Computed properties of Zr2Co2Sn (Cmmm)

The starting structure is a calculated one from the Alexandria database (agm002332910).

Method
Structure relaxed by r2SCAN in our DFT code. Also run on that structure: the hybrid HSE06 (our DFT code). Relaxed separately: PBEsol (our DFT code) and the machine-learned potential PET-OMat-S.

Computing times, on virtual CPUs of a shared AMD EPYC server
Method | k-points | One run
r2SCAN (our DFT code) | 10×10×12 | 85 s on 1 CPU
r2SCAN (VASP) | 10×10×12 | not given
PBEsol (our DFT code) | 10×10×12 | 50 s on 1 CPU
v2-sregTM (VASP) | 10×10×12 | not given
r2SCAN+rVV10 (our DFT code) | 10×10×12 | 56 s on 1 CPU
HSE06 (our DFT code) | 10×10×11 | 54 s on 12 CPUs
PET-OMat-S | n/a | under 1 s on 1 CPU
One run is the wall time to compute the 5-atom cell from scratch, at fixed geometry with those k-points, plus any analysis of its bands, orbitals and charges, which differs between methods.

The properties listed below are for a state with no moment on Co. HSE06 tends to make a metal's bands too wide and its moments too large, so a GGA is often nearer to measurement. The density of states is a broadened average over interpolated bands, and can be 20% or more from the value at the Fermi level itself.

Properties
Formation energy (eV/atom): r2SCAN gives −0.347, PBEsol gives −0.475, PET-OMat-S gives −0.451
Volume per atom (Å³): r2SCAN gives 17.42, PBEsol gives 17.01, PET-OMat-S gives 17.64
Bulk modulus (GPa): PBEsol gives 132, PET-OMat-S gives 114
Density of states at E_F (states/eV per atom): r2SCAN gives 0.75, HSE06 gives 0.55, PBEsol gives 0.91
Shear modulus (GPa): PBEsol gives 50, PET-OMat-S gives 45
Debye temperature from elasticity (K): PBEsol gives 321, PET-OMat-S gives 305
Highest phonon at Γ (cm⁻¹): PBEsol gives 232, PET-OMat-S gives 225

It has no band gap in r2SCAN, and the states at the Fermi level are mainly Co d and Zr d. It has none in HSE06 either.

Stability
At 0 K, PBEsol finds no imaginary vibration at the zone centre.

Structure
The crystal is orthorhombic (Cmmm). Its primitive cell in POSCAR format:
Zr2Co2Sn
1.0
1.9805 -6.7281 0
1.9805 6.7281 0
0 0 3.2692
Co Zr Sn
2 2 1
Direct
0.6897 0.3103 0.5
0.3103 0.6897 0.5
0.8519 0.1481 0
0.1481 0.8519 0
0.5 0.5 0.5